Relaxed structures: LiCuO

The crystal structure of LiCuO was changed from Cmme to I4/mmm or Cmcm. The composition was held, and the atoms and the lattice relaxed within each structure's symmetry.

LiCuO (I4/mmm), relaxed in PBEsol:
{"group": "I4/mmm", "cell": {"a": 8.353, "c": 3.836}, "sites": [["Cu", "8h", 0.1592, 0.1592, 0], ["Li", "8j", 0, 0.3496, 0.5], ["O", "8i", 0, 0.3098, 0]]}

LiCuO (Cmcm), unstable to distortion according to a learned potential, relaxed in PBEsol:
{"group": "Cmcm", "cell": {"a": 3.391, "b": 9.153, "c": 4.834}, "sites": [["Cu", "4a", 0, 0, 0], ["Li", "4c", 0, 0.2704, 0.75], ["O", "4c", 0, 0.1495, 0.25]]}
